Relaxed structures: GeSi5

In GeSi5, one Ge atom in 6 was replaced by C, Sb or Bi. All runs used one cell of 36 atoms, in which the atoms and the lattice relaxed.

GeSi5 (P-3m1), relaxed in PBE (GPAW):
{"group": "P-3m1", "cell": {"a": 3.904, "c": 19.108}, "sites": [["Ge", "2d", "1/3", "2/3", 0.6473], ["Si", "2c", 0, 0, 0.1851], ["Si", "2c", 0, 0, 0.3088], ["Si", "2d", "1/3", "2/3", 0.0203], ["Si", "2d", "1/3", "2/3", 0.1444], ["Si", "2d", "1/3", "2/3", 0.5201]]}

C substituting for Ge in GeSi5 (P-3m1), 1 in 6, relaxed in PBE (GPAW):
{"group": "P31m", "cell": {"a": 6.676, "c": 18.863}, "sites": [["C", "1a", 0, 0, 0.3523], ["Ge", "2b", "1/3", "2/3", 0.3526], ["Ge", "3c", 0, 0.328, 0.6426], ["Si", "1a", 0, 0, 0.4589], ["Si", "1a", 0, 0, 0.8559], ["Si", "1a", 0, 0, 0.9825], ["Si", "2b", "1/3", "2/3", 0.479], ["Si", "2b", "1/3", "2/3", 0.8554], ["Si", "2b", "1/3", "2/3", 0.9805], ["Si", "3c", 0, 0.325, 0.5138], ["Si", "3c", 0, 0.3362, 0.0234], ["Si", "3c", 0, 0.3378, 0.149], ["Si", "3c", 0, 0.6639, 0.6881], ["Si", "3c", 0, 0.666, 0.8134], ["Si", "3c", 0, 0.6754, 0.1915], ["Si", "3c", 0, 0.7161, 0.3166]]}

Sb substituting for Ge in GeSi5 (P-3m1), 1 in 6, relaxed in PBE (GPAW):
{"group": "P31m", "cell": {"a": 6.775, "c": 19.21}, "sites": [["Ge", "2b", "1/3", "2/3", 0.3545], ["Ge", "3c", 0, 0.3342, 0.6493], ["Sb", "1a", 0, 0, 0.3532], ["Si", "1a", 0, 0, 0.4891], ["Si", "1a", 0, 0, 0.8556], ["Si", "1a", 0, 0, 0.9789], ["Si", "2b", "1/3", "2/3", 0.4814], ["Si", "2b", "1/3", "2/3", 0.8557], ["Si", "2b", "1/3", "2/3", 0.9791], ["Si", "3c", 0, 0.3329, 0.0188], ["Si", "3c", 0, 0.3329, 0.1423], ["Si", "3c", 0, 0.3371, 0.5227], ["Si", "3c", 0, 0.6461, 0.3043], ["Si", "3c", 0, 0.6658, 0.1817], ["Si", "3c", 0, 0.6668, 0.8156], ["Si", "3c", 0, 0.6672, 0.6925]]}

Bi substituting for Ge in GeSi5 (P-3m1), 1 in 6, relaxed in PBE (GPAW):
{"group": "P31m", "cell": {"a": 6.789, "c": 19.253}, "sites": [["Bi", "1a", 0, 0, 0.3534], ["Ge", "2b", "1/3", "2/3", 0.3543], ["Ge", "3c", 0, 0.3352, 0.6501], ["Si", "1a", 0, 0, 0.4931], ["Si", "1a", 0, 0, 0.8556], ["Si", "1a", 0, 0, 0.9783], ["Si", "2b", "1/3", "2/3", 0.4816], ["Si", "2b", "1/3", "2/3", 0.8557], ["Si", "2b", "1/3", "2/3", 0.9789], ["Si", "3c", 0, 0.3322, 0.1415], ["Si", "3c", 0, 0.3324, 0.0182], ["Si", "3c", 0, 0.3381, 0.5238], ["Si", "3c", 0, 0.6371, 0.3028], ["Si", "3c", 0, 0.6644, 0.1808], ["Si", "3c", 0, 0.6669, 0.8159], ["Si", "3c", 0, 0.6678, 0.6931]]}
